Computed properties of Mg2HfSiAs4 (I-4)

Mg2HfSiAs4 was derived from MgSiN2 (I-42d) by replacing N by As, then replacing 50% of the Si by Hf in an ordered pattern.

PBEsol: plane-wave DFT (VASP), gave the structure
HSE06@PBE: hybrid DFT (GPAW), at the PBEsol geometry
SevenNet-l3i5: machine-learned potential, relaxed for itself

Computing times, on virtual CPUs of a shared server
Method | k-points | One run
PBEsol (VASP) | 6×6×6 | not given
TASK (GPAW) | 6×6×6 | 7.2 min on 4 CPUs
HSE06@PBE (GPAW) | 4×4×4 | 4.7 min on 4 CPUs
SevenNet-l3i5 | n/a | under 1 s on 1 CPU
One run is the wall time to compute the 8-atom cell from scratch, at fixed geometry with those k-points, plus any analysis of its bands, orbitals and charges, which differs between methods.

In PBEsol, the valence edge lies off the points of symmetry and was only roughly located, which at times puts the hole mass 10% or more off.

The crystal is tetragonal (I-4). Its primitive cell in POSCAR format:
Mg2HfSiAs4
1.0
-2.9631 2.9631 5.7772
2.9631 -2.9631 5.7772
2.9631 2.9631 -5.7772
As Mg Hf Si
4 2 1 1
Direct
0.6049 0.6127 0.4562
0.3873 0.8435 0.9922
0.1565 0.1487 0.5438
0.8513 0.3951 0.0078
0 0 0
0.75 0.25 0.5
0.25 0.75 0.5
0.5 0.5 0

Hf has 4 As at 2.56 Å; Mg has 4 As at 2.62 to 2.66 Å; Si has 4 As at 2.36 Å.

Band gap (eV): PBEsol gives 0.90, HSE06@PBE gives 1.72
Formation energy (eV/atom): PBEsol gives −0.322, SevenNet-l3i5 gives −0.392
Volume per atom (Å³): PBEsol gives 25.36, SevenNet-l3i5 gives 26.22
Bulk modulus (GPa): PBEsol gives 60, SevenNet-l3i5 gives 53
Harmonic-mean electron mass (m_e): PBEsol gives 0.428
Harmonic-mean hole mass (m_e): PBEsol gives 1.37

In PBEsol the gap is indirect; the valence edge is mainly As p; the conduction edge is mainly Hf d. Local-orbital optB88-vdW in the program CP2K has no result, as it failed a test of convergence.

At 0 K, PBEsol finds no imaginary vibration at the zone centre. Its PBEsol energy of mixing from MgSiAs2 and MgHfAs2 in the I-42d structure is +34 meV/atom.